Relaxed structures: GaAl3B2As6

Biaxial strain was applied to GaAl3B2As6 in the (001) plane. Positive strain is tensile. Indices refer to the conventional cell of the ordered crystal (Cm). The atoms and the rest of the lattice relaxed, so that the only stress is the imposed one.

GaAl3B2As6 (Cm), -0.5% biaxial strain in the (001) plane, relaxed in PBE (GPAW):
{"group": "Cm", "cell": {"a": 14.291, "b": 3.775, "c": 9.197, "beta": 105.02}, "sites": [["Al", "2a", 0.0653, 0.5, 0.1113], ["Al", "2a", 0.2711, 0, 0.0549], ["Al", "2a", 0.3912, 0.5, 0.7735], ["As", "2a", 0.033, 0, 0.6628], ["As", "2a", 0.0834, 0, 0.2829], ["As", "2a", 0.1732, 0.5, 0.9455], ["As", "2a", 0.2264, 0.5, 0.5856], ["As", "2a", 0.3271, 0, 0.3346], ["As", "2a", 0.4055, 0, 0.9411], ["B", "2a", 0.1166, 0.5, 0.7093], ["B", "2a", 0.215, 0, 0.4522], ["Ga", "2a", 0.4422, 0.5, 0.3962]]}

GaAl3B2As6 (Cm), -1% biaxial strain in the (001) plane, relaxed in PBE (GPAW):
{"group": "Cm", "cell": {"a": 14.219, "b": 3.756, "c": 9.222, "beta": 104.95}, "sites": [["Al", "2a", 0.0656, 0.5, 0.1114], ["Al", "2a", 0.2709, 0, 0.0553], ["Al", "2a", 0.3912, 0.5, 0.7739], ["As", "2a", 0.0327, 0, 0.6622], ["As", "2a", 0.0837, 0, 0.2833], ["As", "2a", 0.1729, 0.5, 0.9447], ["As", "2a", 0.2265, 0.5, 0.5857], ["As", "2a", 0.3269, 0, 0.3341], ["As", "2a", 0.4056, 0, 0.9417], ["B", "2a", 0.1165, 0.5, 0.709], ["B", "2a", 0.2152, 0, 0.4526], ["Ga", "2a", 0.4424, 0.5, 0.3963]]}

GaAl3B2As6 (Cm), -1.5% biaxial strain in the (001) plane, relaxed in PBE (GPAW):
{"group": "Cm", "cell": {"a": 14.147, "b": 3.737, "c": 9.246, "beta": 104.87}, "sites": [["Al", "2a", 0.0659, 0.5, 0.1116], ["Al", "2a", 0.2707, 0, 0.0558], ["Al", "2a", 0.3911, 0.5, 0.7743], ["As", "2a", 0.0324, 0, 0.6616], ["As", "2a", 0.084, 0, 0.2836], ["As", "2a", 0.1726, 0.5, 0.9438], ["As", "2a", 0.2267, 0.5, 0.5857], ["As", "2a", 0.3266, 0, 0.3337], ["As", "2a", 0.4058, 0, 0.9422], ["B", "2a", 0.1163, 0.5, 0.7087], ["B", "2a", 0.2154, 0, 0.4529], ["Ga", "2a", 0.4426, 0.5, 0.3963]]}

GaAl3B2As6 (Cm), -1.5% biaxial strain in the (001) plane, other dimensions held, relaxed in PBE (GPAW):
{"group": "Cm", "cell": {"a": 14.147, "b": 3.737, "c": 9.163, "beta": 104.89}, "sites": [["Al", "2a", 0.0659, 0.5, 0.1114], ["Al", "2a", 0.2707, 0, 0.0557], ["Al", "2a", 0.3911, 0.5, 0.7739], ["As", "2a", 0.0326, 0, 0.662], ["As", "2a", 0.0839, 0, 0.2835], ["As", "2a", 0.1729, 0.5, 0.9441], ["As", "2a", 0.2266, 0.5, 0.5858], ["As", "2a", 0.3268, 0, 0.3343], ["As", "2a", 0.4058, 0, 0.9422], ["B", "2a", 0.1162, 0.5, 0.7084], ["B", "2a", 0.2154, 0, 0.4532], ["Ga", "2a", 0.4423, 0.5, 0.3957]]}
